Relaxed structures: Zn3PdAg

Hydrostatic pressure was applied to Zn3PdAg. The atoms and the lattice relaxed at each pressure.

Zn3PdAg (C2/c), relaxed in r2SCAN-L (VASP):
{"group": "C2/c", "cell": {"a": 4.683, "b": 14.137, "c": 4.798, "beta": 108.46}, "sites": [["Ag", "4e", 0, 0.2587, 0.75], ["Pd", "4e", 0, 0.0578, 0.75], ["Zn", "4e", 0, 0.1354, 0.25], ["Zn", "4e", 0, 0.3532, 0.25], ["Zn", "4e", 0, 0.4564, 0.75]]}

Zn3PdAg (C2/c), relaxed in r2SCAN+D3(BJ)+SOC (our DFT code):
{"group": "C2/c", "cell": {"a": 4.604, "b": 13.928, "c": 4.71, "beta": 108.02}, "sites": [["Ag", "4e", 0, 0.2583, 0.75], ["Pd", "4e", 0, 0.0572, 0.75], ["Zn", "4e", 0, 0.1371, 0.25], ["Zn", "4e", 0, 0.3531, 0.25], ["Zn", "4e", 0, 0.4557, 0.75]]}

Zn3PdAg (C2/c), at 2.5 GPa, relaxed in r2SCAN (our DFT code):
{"group": "C2/c", "cell": {"a": 4.609, "b": 13.938, "c": 4.716, "beta": 108.05}, "sites": [["Ag", "4e", 0, 0.2584, 0.75], ["Pd", "4e", 0, 0.0573, 0.75], ["Zn", "4e", 0, 0.137, 0.25], ["Zn", "4e", 0, 0.3531, 0.25], ["Zn", "4e", 0, 0.4558, 0.75]]}

Zn3PdAg (C2/c), at 2.5 GPa, relaxed in PBEsol (our DFT code):
{"group": "C2/c", "cell": {"a": 4.578, "b": 13.85, "c": 4.687, "beta": 107.93}, "sites": [["Ag", "4e", 0, 0.2577, 0.75], ["Pd", "4e", 0, 0.0568, 0.75], ["Zn", "4e", 0, 0.1379, 0.25], ["Zn", "4e", 0, 0.3523, 0.25], ["Zn", "4e", 0, 0.4556, 0.75]]}

Zn3PdAg (C2/c), at 2.5 GPa, relaxed in r2SCAN+D3(BJ)+SOC (our DFT code):
{"group": "C2/c", "cell": {"a": 4.574, "b": 13.846, "c": 4.676, "beta": 107.84}, "sites": [["Ag", "4e", 0, 0.2581, 0.75], ["Pd", "4e", 0, 0.057, 0.75], ["Zn", "4e", 0, 0.138, 0.25], ["Zn", "4e", 0, 0.353, 0.25], ["Zn", "4e", 0, 0.4554, 0.75]]}

Zn3PdAg (C2/c), at 5 GPa, relaxed in r2SCAN (our DFT code):
{"group": "C2/c", "cell": {"a": 4.58, "b": 13.858, "c": 4.683, "beta": 107.89}, "sites": [["Ag", "4e", 0, 0.2582, 0.75], ["Pd", "4e", 0, 0.057, 0.75], ["Zn", "4e", 0, 0.1378, 0.25], ["Zn", "4e", 0, 0.353, 0.25], ["Zn", "4e", 0, 0.4555, 0.75]]}

Zn3PdAg (C2/c), at 5 GPa, relaxed in PBEsol (our DFT code):
{"group": "C2/c", "cell": {"a": 4.55, "b": 13.78, "c": 4.653, "beta": 107.74}, "sites": [["Ag", "4e", 0, 0.2575, 0.75], ["Pd", "4e", 0, 0.0566, 0.75], ["Zn", "4e", 0, 0.1386, 0.25], ["Zn", "4e", 0, 0.3524, 0.25], ["Zn", "4e", 0, 0.4553, 0.75]]}

Zn3PdAg (C2/c), at 5 GPa, relaxed in r2SCAN+D3(BJ)+SOC (our DFT code):
{"group": "C2/c", "cell": {"a": 4.546, "b": 13.774, "c": 4.644, "beta": 107.64}, "sites": [["Ag", "4e", 0, 0.2578, 0.75], ["Pd", "4e", 0, 0.0566, 0.75], ["Zn", "4e", 0, 0.1387, 0.25], ["Zn", "4e", 0, 0.3529, 0.25], ["Zn", "4e", 0, 0.4552, 0.75]]}

Zn3PdAg (C2/c), at 7.5 GPa, relaxed in r2SCAN (our DFT code):
{"group": "C2/c", "cell": {"a": 4.554, "b": 13.788, "c": 4.651, "beta": 107.72}, "sites": [["Ag", "4e", 0, 0.258, 0.75], ["Pd", "4e", 0, 0.0568, 0.75], ["Zn", "4e", 0, 0.1385, 0.25], ["Zn", "4e", 0, 0.353, 0.25], ["Zn", "4e", 0, 0.4552, 0.75]]}

Zn3PdAg (C2/c), at 7.5 GPa, relaxed in PBEsol (our DFT code):
{"group": "C2/c", "cell": {"a": 4.525, "b": 13.715, "c": 4.624, "beta": 107.59}, "sites": [["Ag", "4e", 0, 0.2573, 0.75], ["Pd", "4e", 0, 0.0564, 0.75], ["Zn", "4e", 0, 0.1392, 0.25], ["Zn", "4e", 0, 0.3524, 0.25], ["Zn", "4e", 0, 0.455, 0.75]]}

Zn3PdAg (C2/c), at 7.5 GPa, relaxed in r2SCAN-L (VASP):
{"group": "C2/c", "cell": {"a": 4.595, "b": 13.852, "c": 4.688, "beta": 108.16}, "sites": [["Ag", "4e", 0, 0.258, 0.75], ["Pd", "4e", 0, 0.0569, 0.75], ["Zn", "4e", 0, 0.1385, 0.25], ["Zn", "4e", 0, 0.3533, 0.25], ["Zn", "4e", 0, 0.4553, 0.75]]}

Zn3PdAg (C2/c), at 7.5 GPa, relaxed in r2SCAN+D3(BJ)+SOC (our DFT code):
{"group": "C2/c", "cell": {"a": 4.522, "b": 13.711, "c": 4.614, "beta": 107.49}, "sites": [["Ag", "4e", 0, 0.2576, 0.75], ["Pd", "4e", 0, 0.0565, 0.75], ["Zn", "4e", 0, 0.1393, 0.25], ["Zn", "4e", 0, 0.3529, 0.25], ["Zn", "4e", 0, 0.4549, 0.75]]}

Zn3PdAg (C2/c), at 7.5 GPa, relaxed in HSE06 (our DFT code):
{"group": "C2/c", "cell": {"a": 4.593, "b": 13.871, "c": 4.7, "beta": 108.04}, "sites": [["Ag", "4e", 0, 0.2579, 0.75], ["Pd", "4e", 0, 0.0571, 0.75], ["Zn", "4e", 0, 0.1372, 0.25], ["Zn", "4e", 0, 0.3524, 0.25], ["Zn", "4e", 0, 0.4558, 0.75]]}
